Relaxed structures: OsBiSe

Films of OsBiSe were cut with (001), (010) or (100) faces. Each has the bulk's composition, and bare surfaces. The in-plane lattice was held at the bulk's, and all atoms relaxed.

OsBiSe (P21/c), relaxed in HSE06:
{"group": "P2_1/c", "cell": {"a": 6.517, "b": 6.415, "c": 6.534, "beta": 113.05}, "sites": [["Bi", "4e", 0.1451, 0.6377, 0.8775], ["Os", "4e", 0.2965, 0.0133, 0.8031], ["Se", "4e", 0.3525, 0.1335, 0.1792]]}

OsBiSe (P21/c), relaxed in HISS:
{"group": "P2_1/c", "cell": {"a": 6.486, "b": 6.401, "c": 6.503, "beta": 112.89}, "sites": [["Bi", "4e", 0.1457, 0.6368, 0.8775], ["Os", "4e", 0.2964, 0.013, 0.8034], ["Se", "4e", 0.3523, 0.132, 0.1798]]}

The (001) surface of OsBiSe (P21/c), 12.0 Å film, relaxed in r2SCAN:
24
Lattice="6.5733 0 0 0 6.4516 0 0 0 23.5398" pbc="T T F"
Bi 4.051 0.958 6.563
Se 0.56 2.362 6.817
Os 2.764 3.227 7.116
Se 2.018 5.549 7.588
Os 6.373 0.187 7.653
Bi 5.217 4.156 7.893
Bi 2.711 2.3 9.566
Se 5.818 0.888 9.848
Os 1.489 6.354 9.93
Os 5.113 3.153 10.577
Se 0.79 4.088 10.688
Bi 3.922 5.566 11.013
Bi 1.378 0.885 12.527
Se 4.51 2.364 12.852
Os 0.187 3.298 12.963
Os 3.811 0.098 13.61
Se 6.055 5.563 13.692
Bi 2.589 4.152 13.974
Bi 0.083 2.295 15.647
Os 5.5 6.264 15.887
Se 3.282 0.902 15.951
Os 2.536 3.225 16.424
Se 4.74 4.09 16.723
Bi 1.249 5.494 16.976

The (001) surface of OsBiSe (P21/c), 12.0 Å film, relaxed in PBEsol:
24
Lattice="6.5381 0 0 0 6.4134 0 0 0 23.5398" pbc="T T F"
Bi 4.036 0.947 6.619
Se 0.571 2.337 6.87
Os 2.756 3.215 7.14
Se 2.012 5.507 7.608
Os 6.356 0.182 7.678
Bi 5.199 4.132 7.929
Bi 2.705 2.279 9.589
Se 5.792 0.891 9.866
Os 1.485 6.306 9.937
Os 5.094 3.129 10.592
Se 0.795 4.068 10.69
Bi 3.905 5.532 11.016
Bi 1.367 0.881 12.524
Se 4.477 2.345 12.85
Os 0.178 3.284 12.948
Os 3.786 0.107 13.603
Se 6.017 5.522 13.674
Bi 2.566 4.135 13.951
Bi 0.073 2.281 15.611
Se 3.259 0.907 15.932
Os 5.454 6.232 15.862
Os 2.515 3.199 16.4
Se 4.701 4.076 16.67
Bi 1.236 5.466 16.921

The (001) surface of OsBiSe (P21/c), 12.0 Å film, relaxed in HISS (doubtful: the run may have ended in a false, metastable or unconverged electronic or spin state):
24
Lattice="6.4849 0 0 0 6.3978 0 0 0 23.5398" pbc="T T F"
Bi 3.952 0.961 6.663
Se 0.496 2.356 6.849
Os 2.687 3.214 7.145
Se 1.983 5.523 7.645
Os 6.255 0.183 7.683
Bi 5.125 4.116 7.938
Bi 2.643 2.295 9.58
Se 5.722 0.846 9.882
Os 1.464 6.304 9.952
Os 5.037 3.122 10.588
Se 0.779 4.037 10.688
Bi 3.872 5.518 11.027
Bi 1.356 0.879 12.513
Se 4.449 2.361 12.852
Os 0.191 3.276 12.952
Os 3.765 0.094 13.588
Se 5.991 5.552 13.658
Bi 2.586 4.103 13.959
Bi 0.104 2.281 15.602
Se 3.246 0.875 15.895
Os 5.458 6.215 15.856
Os 2.542 3.183 16.395
Se 4.733 4.042 16.691
Bi 1.277 5.437 16.877

The (010) surface of OsBiSe (P21/c), 12.8 Å film, relaxed in HSE06:
24
Lattice="6.5355 0.0218 0 -2.5719 5.9878 0 0 0 24.3987" pbc="T T F"
Bi -1.421 5.187 6.407
Se 3.46 2.073 6.478
Os 1.284 1.804 7.444
Os 2.79 4.119 7.586
Bi 5.382 0.849 8.194
Se 0.424 3.906 8.244
Bi 2.092 0.876 9.745
Se 3.719 3.926 9.732
Os -0.536 4.232 10.523
Os 4.476 1.807 10.666
Se 0.249 2.131 11.458
Bi 1.863 5.149 11.474
Se 3.517 2.142 12.941
Bi -1.405 5.138 12.924
Os 1.208 1.796 13.732
Os 2.731 4.243 13.875
Bi 5.359 0.886 14.653
Se 0.452 3.915 14.666
Bi 2.114 0.838 16.205
Se 3.692 3.916 16.154
Os -0.477 4.108 16.813
Os 4.552 1.815 16.955
Se 0.192 2.062 17.921
Bi 1.847 5.198 17.992

The (010) surface of OsBiSe (P21/c), 12.8 Å film, relaxed in HISS:
24
Lattice="6.5055 0.0308 0 -2.5518 5.9618 0 0 0 24.3987" pbc="T T F"
Bi -1.391 5.158 6.425
Se 3.46 2.064 6.507
Os 1.279 1.799 7.454
Os 2.781 4.119 7.588
Bi 5.353 0.863 8.201
Se 0.424 3.892 8.247
Se 3.699 3.915 9.746
Bi 2.079 0.877 9.753
Os -0.532 4.217 10.527
Os 4.456 1.804 10.666
Se 0.253 2.121 11.45
Bi 1.861 5.128 11.469
Se 3.506 2.137 12.949
Bi -1.392 5.113 12.929
Os 1.203 1.789 13.732
Os 2.721 4.232 13.872
Bi 5.332 0.892 14.645
Se 0.446 3.9 14.653
Bi 2.101 0.847 16.197
Se 3.677 3.907 16.152
Os -0.472 4.104 16.81
Os 4.532 1.814 16.944
Se 0.207 2.048 17.891
Bi 1.862 5.173 17.973

The (100) surface of OsBiSe (P21/c), 12.0 Å film, relaxed in r2SCAN:
24
Lattice="6.4516 0 0 0 6.5853 0 0 0 23.2703" pbc="T T F"
Bi 5.563 2.102 6.462
Bi 4.114 5.394 6.462
Os 3.207 1.119 7.464
Os 0.019 4.411 7.464
Se 0.885 0.169 7.659
Se 2.341 3.461 7.659
Se 4.126 0.416 9.514
Se 5.551 3.709 9.514
Os 3.298 2.748 9.835
Os 6.379 6.04 9.835
Bi 0.885 1.856 10.764
Bi 2.341 5.149 10.764
Bi 4.111 2.799 12.506
Bi 5.567 6.091 12.506
Os 0.073 1.907 13.435
Os 3.153 5.2 13.435
Se 2.326 0.946 13.757
Se 0.9 4.238 13.757
Se 5.567 1.193 15.612
Se 4.11 4.486 15.612
Os 3.245 0.243 15.806
Os 6.432 3.536 15.806
Bi 2.337 2.553 16.808
Bi 0.889 5.845 16.808

The (100) surface of OsBiSe (P21/c), 12.0 Å film, relaxed in PBEsol:
24
Lattice="6.4134 0 0 0 6.549 0 0 0 23.2703" pbc="T T F"
Bi 5.522 2.112 6.517
Bi 4.098 5.387 6.517
Os 3.174 1.141 7.488
Os 0.033 4.416 7.488
Se 0.89 0.187 7.68
Se 2.317 3.461 7.68
Se 4.106 0.419 9.531
Se 5.514 3.694 9.531
Os 3.283 2.733 9.843
Os 6.337 6.008 9.843
Bi 0.882 1.85 10.771
Bi 2.325 5.124 10.771
Bi 4.089 2.779 12.499
Bi 5.531 6.054 12.499
Os 0.076 1.896 13.428
Os 3.131 5.17 13.428
Se 2.307 0.935 13.74
Se 0.9 4.21 13.74
Se 5.524 1.168 15.591
Se 4.097 4.442 15.591
Os 3.239 0.213 15.782
Os 6.381 3.488 15.782
Bi 2.315 2.516 16.753
Bi 0.891 5.791 16.753

The (100) surface of OsBiSe (P21/c), 12.0 Å film, relaxed in HSE06:
24
Lattice="6.4137 0 0 0 6.5355 0 0 0 23.2703" pbc="T T F"
Bi 5.537 2.07 6.522
Bi 4.084 5.337 6.522
Os 3.185 1.102 7.491
Os 0.022 4.37 7.491
Se 0.871 0.168 7.694
Se 2.336 3.436 7.694
Se 4.09 0.398 9.535
Se 5.531 3.666 9.535
Os 3.283 2.718 9.85
Os 6.338 5.986 9.85
Bi 0.877 1.841 10.763
Bi 2.33 5.109 10.763
Bi 4.084 2.778 12.507
Bi 5.536 6.046 12.507
Os 0.076 1.901 13.42
Os 3.131 5.169 13.42
Se 2.324 0.954 13.735
Se 0.883 4.221 13.735
Se 5.543 1.183 15.576
Se 4.078 4.451 15.576
Os 3.229 0.25 15.78
Os 6.392 3.517 15.78
Bi 2.33 2.55 16.748
Bi 0.877 5.817 16.748

The (100) surface of OsBiSe (P21/c), 12.0 Å film, relaxed in HISS:
24
Lattice="6.3978 0 0 0 6.5055 0 0 0 23.2703" pbc="T T F"
Bi 5.536 2.051 6.52
Bi 4.061 5.304 6.52
Os 3.178 1.095 7.504
Os 0.021 4.348 7.504
Se 0.851 0.173 7.711
Se 2.348 3.426 7.711
Se 4.067 0.387 9.542
Se 5.53 3.639 9.542
Os 3.274 2.699 9.857
Os 6.323 5.952 9.857
Bi 0.87 1.832 10.762
Bi 2.329 5.085 10.762
Bi 4.069 2.766 12.508
Bi 5.528 6.019 12.508
Os 0.075 1.899 13.414
Os 3.124 5.152 13.414
Se 2.331 0.959 13.728
Se 0.868 4.212 13.728
Se 5.547 1.172 15.559
Se 4.05 4.425 15.559
Os 3.22 0.25 15.766
Os 6.377 3.503 15.766
Bi 2.337 2.547 16.75
Bi 0.862 5.8 16.75
